Relaxed structures: CsMn2P2

In CsMn2P2, every P atom was replaced by B or Bi. Each began in the structure of CsMn2P2, and the atoms and the lattice relaxed within its symmetry.

CsMn2B2 (I4/mmm), held on the lattice of CsMn2P2, spin-polarized, relaxed in PBE (Quantum ESPRESSO):
{"group": "I4/mmm", "cell": {"a": 3.814, "c": 14.775}, "sites": [["B", "4e", 0, 0, 0.2943], ["Cs", "2a", 0, 0, 0], ["Mn", "4d", 0, 0.5, 0.25]]}
